In5Ga2AlSb8 (Amm2)

The starting structure is that of InSb (F-43m), with 1/4 of the In replaced by Ga and 1/8 of the In replaced by Al in one ordered arrangement.

Method
Structure relaxed by r2SCAN in our DFT code. Relaxed separately: PBE (our DFT code) and the machine-learned potential PET-OMat-S.

Computing times, on virtual CPUs of a shared Intel Xeon (Granite Rapids) server
Method | k-points | One run
r2SCAN (our DFT code) | 6×3×3 | 1.8 min on 6 CPUs
r2SCAN (VASP) | 6×3×3 | not given
PBE (our DFT code) | 6×3×3 | 4.7 min on 2 CPUs
r2SCAN+D3(BJ)-ATM+SOC (our DFT code) | 6×3×3 | 9.5 min on 8 CPUs
PET-OMat-S | n/a | under 1 s on 1 CPU
One run is the wall time to compute the 16-atom cell from scratch, at fixed geometry with those k-points, plus any analysis of its bands, orbitals and charges, which differs between methods.

The hardness isn't simulated, but is estimated as 0.151 times the shear modulus, by Teter's empirical rule. In tests on known covalent crystals, that was typically within 20% of the measured hardness, and at times 50% off. It leaves out the hardening of real samples by alloying, dopants and other defects.

Properties
Formation energy (eV/atom): r2SCAN gives −0.230, PBE gives −0.126, PET-OMat-S gives −0.113
Bulk modulus (GPa): PBE gives 40, PET-OMat-S gives 39
Vickers hardness estimate (GPa): PBE gives 3.3, PET-OMat-S gives 3.1
Shear modulus (GPa): PBE gives 22, PET-OMat-S gives 20

Stability
At 0 K, PBE finds no imaginary vibration at the zone centre.

Structure
Orthorhombic, Amm2 (No. 38), with a = 4.526 Å, b = 18.088 Å, c = 12.813 Å
Al 2b (1/2, 0, 0.6144)
Ga 4d (0, 0.1239, 0.3796)
In 4d (0, 0.3772, 0.3704), 2b (1/2, 0, 0.1361), 4e (1/2, 0.2495, 0.1252)
Sb 4e (1/2, 0.1270, 0.2641), 2a (0, 0, 0.4968), 4e (1/2, 0.3822, 0.2399), 4d (0, 0.2475, 0.4940), 2a (0, 0, 0.0062)

Al has 4 Sb at 2.67 to 2.72 Å; In has 4 Sb at 2.81 to 2.84 Å; Ga has 4 Sb at 2.67 to 2.70 Å.